Relaxed structures: In2Al2As3Sb

In In2Al2As3Sb, every Sb atom was replaced by P or Bi. Each began in the structure of In2Al2As3Sb, and the atoms and the lattice relaxed within its symmetry.

In2Al2As3Sb (Pm), relaxed in r2SCAN (our DFT code):
{"group": "Pm", "cell": {"a": 6.01, "b": 4.253, "c": 8.49, "beta": 90.21}, "sites": [["Al", "1a", 0.2216, 0, 0.2443], ["Al", "1b", 0.7586, 0.5, 0.9941], ["As", "1a", 0.0177, 0, 0.496], ["As", "1a", 0.982, 0, 0.005], ["As", "1b", 0.5192, 0.5, 0.7614], ["In", "1a", 0.2598, 0, 0.7589], ["In", "1b", 0.7588, 0.5, 0.5031], ["Sb", "1b", 0.4822, 0.5, 0.2371]]}

In2Al2As3Sb (Pm), relaxed in PBEsol (our DFT code):
{"group": "Pm", "cell": {"a": 5.987, "b": 4.244, "c": 8.466, "beta": 90.2}, "sites": [["Al", "1a", 0.2217, 0, 0.2445], ["Al", "1b", 0.7591, 0.5, 0.994], ["As", "1a", 0.0172, 0, 0.4967], ["As", "1a", 0.9823, 0, 0.0046], ["As", "1b", 0.5185, 0.5, 0.7608], ["In", "1a", 0.2599, 0, 0.7591], ["In", "1b", 0.7588, 0.5, 0.5031], ["Sb", "1b", 0.4826, 0.5, 0.2373]]}

In2Al2As3Sb (Pm), relaxed in PBEsol+D3(BJ) (VASP):
{"group": "Pm", "cell": {"a": 5.933, "b": 4.206, "c": 8.391, "beta": 90.22}, "sites": [["Al", "1a", 0.2212, 0, 0.2448], ["Al", "1b", 0.76, 0.5, 0.9935], ["As", "1a", 0.0173, 0, 0.4973], ["As", "1a", 0.9821, 0, 0.0046], ["As", "1b", 0.5183, 0.5, 0.7606], ["In", "1a", 0.2597, 0, 0.7596], ["In", "1b", 0.7584, 0.5, 0.5027], ["Sb", "1b", 0.4829, 0.5, 0.2368]]}

In2Al2As3Sb (Pm), relaxed in TPSS (VASP):
{"group": "Pm", "cell": {"a": 6.049, "b": 4.282, "c": 8.543, "beta": 90.24}, "sites": [["Al", "1a", 0.2213, 0, 0.2442], ["Al", "1b", 0.7584, 0.5, 0.9945], ["As", "1a", 0.0186, 0, 0.4958], ["As", "1a", 0.981, 0, 0.0058], ["As", "1b", 0.5204, 0.5, 0.7614], ["In", "1a", 0.2602, 0, 0.76], ["In", "1b", 0.7589, 0.5, 0.5019], ["Sb", "1b", 0.4812, 0.5, 0.2365]]}

In2Al2As3P (Pm), relaxed in r2SCAN (our DFT code):
{"group": "Pm", "cell": {"a": 5.82, "b": 4.116, "c": 8.278, "beta": 90.11}, "sites": [["Al", "1a", 0.2599, 0, 0.7582], ["Al", "1b", 0.7439, 0.5, 0.987], ["As", "1a", 0.0213, 0, 0.515], ["As", "1a", 0.9812, 0, 0.9816], ["As", "1b", 0.5207, 0.5, 0.2381], ["In", "1a", 0.2454, 0, 0.2405], ["In", "1b", 0.7459, 0.5, 0.5148], ["P", "1b", 0.4817, 0.5, 0.7648]]}

In2Al2As3P (Pm), relaxed in PBEsol (our DFT code):
{"group": "Pm", "cell": {"a": 5.803, "b": 4.11, "c": 8.252, "beta": 90.11}, "sites": [["Al", "1a", 0.2609, 0, 0.7579], ["Al", "1b", 0.7439, 0.5, 0.987], ["As", "1a", 0.0208, 0, 0.5145], ["As", "1a", 0.9813, 0, 0.9815], ["As", "1b", 0.5202, 0.5, 0.2389], ["In", "1a", 0.2452, 0, 0.2403], ["In", "1b", 0.746, 0.5, 0.5154], ["P", "1b", 0.4817, 0.5, 0.7644]]}

In2Al2As3Bi (Pm), relaxed in PBEsol (our DFT code):
{"group": "Pm", "cell": {"a": 6.044, "b": 4.272, "c": 8.532, "beta": 90.28}, "sites": [["Al", "1a", 0.2106, 0, 0.2454], ["Al", "1b", 0.7632, 0.5, 0.989], ["As", "1a", 0.0168, 0, 0.4997], ["As", "1a", 0.9831, 0, 0.0015], ["As", "1b", 0.5183, 0.5, 0.761], ["Bi", "1b", 0.4832, 0.5, 0.2368], ["In", "1a", 0.2632, 0, 0.759], ["In", "1b", 0.7615, 0.5, 0.5076]]}

In2Al2As3Bi (Pm), relaxed in PBEsol+D3(BJ) (VASP):
{"group": "Pm", "cell": {"a": 5.978, "b": 4.232, "c": 8.444, "beta": 90.29}, "sites": [["Al", "1a", 0.2116, 0, 0.2456], ["Al", "1b", 0.7639, 0.5, 0.989], ["As", "1a", 0.0169, 0, 0.5], ["As", "1a", 0.9828, 0, 0.0017], ["As", "1b", 0.5178, 0.5, 0.7609], ["Bi", "1b", 0.4832, 0.5, 0.2361], ["In", "1a", 0.2628, 0, 0.7595], ["In", "1b", 0.761, 0.5, 0.5072]]}

In2Al2As3Bi (Pm), relaxed in TPSS (VASP):
{"group": "Pm", "cell": {"a": 6.107, "b": 4.31, "c": 8.608, "beta": 90.31}, "sites": [["Al", "1a", 0.2104, 0, 0.2452], ["Al", "1b", 0.7624, 0.5, 0.9895], ["As", "1a", 0.0183, 0, 0.4988], ["As", "1a", 0.9817, 0, 0.0029], ["As", "1b", 0.5203, 0.5, 0.7614], ["Bi", "1b", 0.4817, 0.5, 0.2359], ["In", "1a", 0.2636, 0, 0.7601], ["In", "1b", 0.7616, 0.5, 0.5062]]}
